Relaxed structures: CoSi

One point defect at a time was put into CoSi: Si vacancy; Co vacancy; H interstitial. The perfect cell has 32 atoms. Its lattice was held, and the atoms relaxed.

A neutral Si vacancy in CoSi (P213), 32-atom cell, spin-polarized, relaxed in PBEsol (VASP):
{"group": "R3", "cell": {"a": 12.407, "c": 7.598}, "sites": [["Co", "3a", 0, 0, 0.1458], ["Co", "9b", 0, 0.4992, 0.1441], ["Co", "9b", 0.0455, 0.7, 0.9524], ["Co", "9b", 0.048, 0.2049, 0.9561], ["Co", "9b", 0.1341, 0.0146, 0.6153], ["Co", "9b", 0.1556, 0.4534, 0.9496], ["Si", "9b", 0.0215, 0.8862, 0.3872], ["Si", "9b", 0.0226, 0.3869, 0.3862], ["Si", "9b", 0.0301, 0.8175, 0.7242], ["Si", "9b", 0.1659, 0.8317, 0.176], ["Si", "9b", 0.1911, 0.7163, 0.7124]]}

A neutral Co vacancy in CoSi (P213), 32-atom cell, relaxed in PBEsol (VASP):
{"group": "R3", "cell": {"a": 12.407, "c": 7.598}, "sites": [["Co", "9b", 0.0481, 0.1999, 0.9529], ["Co", "9b", 0.0485, 0.7019, 0.9498], ["Co", "9b", 0.1324, 0.0142, 0.6194], ["Co", "9b", 0.1573, 0.4547, 0.9504], ["Co", "9b", 0.1658, 0.3337, 0.4783], ["Si", "3a", 0, 0, 0.8549], ["Si", "9b", 0.0016, 0.501, 0.843], ["Si", "9b", 0.0205, 0.3858, 0.3856], ["Si", "9b", 0.0221, 0.8856, 0.3867], ["Si", "9b", 0.0314, 0.8117, 0.7169], ["Si", "9b", 0.1911, 0.716, 0.7167]]}

A neutral H interstitial in CoSi (P213), 32-atom cell, relaxed in PBEsol (VASP):
{"group": "R3", "cell": {"a": 12.407, "c": 7.598}, "sites": [["Co", "3a", 0, 0, 0.149], ["Co", "9b", 0.0479, 0.701, 0.9492], ["Co", "9b", 0.0491, 0.2011, 0.9501], ["Co", "9b", 0.1321, 0.0139, 0.6173], ["Co", "9b", 0.1525, 0.4514, 0.9507], ["Co", "9b", 0.1667, 0.3342, 0.4784], ["H", "3a", 0, 0, 0.5457], ["Si", "3a", 0, 0, 0.8492], ["Si", "9b", 0.02, 0.3849, 0.3855], ["Si", "9b", 0.0225, 0.8814, 0.3776], ["Si", "9b", 0.0318, 0.8121, 0.7182], ["Si", "9b", 0.1668, 0.8327, 0.1748], ["Si", "9b", 0.188, 0.7194, 0.7171]]}
